Crystal record: Cd4Hg3S2Se5 (R3m)

Cd4Hg3S2Se5 was derived from Cd4Zn3S2Se5 (R3m; itself made from CdSe by substitution) by replacing Zn by Hg.

We optimised the atoms and lattice with plane-wave r2SCAN in VASP, keeping the symmetry. For comparison we relaxed it with PBEsol (VASP) and the machine-learned potential PET-OMat-S.

Computing times, on virtual CPUs of a shared Intel Xeon server
Method | k-points | One run
r2SCAN (VASP) | 9×9×9 | 9.6 min on 16 CPUs
PBEsol (VASP) | 9×9×9 | 3.8 min on 8 CPUs
HSE06 (VASP) | 5×5×5 | 3.2 h on 16 CPUs
PET-OMat-S | n/a | under 1 s on 1 CPU
One run is the wall time to compute the 14-atom cell from scratch, at fixed geometry with those k-points, plus any analysis of its bands, orbitals and charges, which differs between methods.

A machine-learned potential finds that this structure, once disturbed, distorts and gains at least 99 meV per atom. The formation energy's elemental references include the S8 molecule. The density of states is a broadened average over interpolated bands, and can be 20% or more from the value at the Fermi level itself.

Property | Method and value
Formation energy (eV/atom) | r2SCAN gives −0.386, PBEsol gives −0.288, PET-OMat-S gives −0.267
Volume per atom (Å³) | r2SCAN gives 22.65, PBEsol gives 21.93, PET-OMat-S gives 23.29
Density of states within 0.4 eV of E_F (states/eV per atom) | r2SCAN gives 0.34, PBEsol gives 0.37

It has no band gap in r2SCAN.

At 0 K, PET-OMat-S finds it unstable, with imaginary vibration at the zone centre (down to 113i cm⁻¹).

The crystal is trigonal, R3m (No. 160, hexagonal axes), with a = 3.998 Å, c = 68.732 Å. Its sites are S 3a (0, 0, 0.6431), 3a (0, 0, 0.3559); Hg 3a (0, 0, 0.0002), 3a (0, 0, 0.5729), 3a (0, 0, 0.7120); Se 3a (0, 0, 0.9306), 3a (0, 0, 0.2143), 3a (0, 0, 0.4998), 3a (0, 0, 0.7850), 3a (0, 0, 0.0704); Cd 3a (0, 0, 0.2886), 3a (0, 0, 0.8573), 3a (0, 0, 0.1423), 3a (0, 0, 0.4274).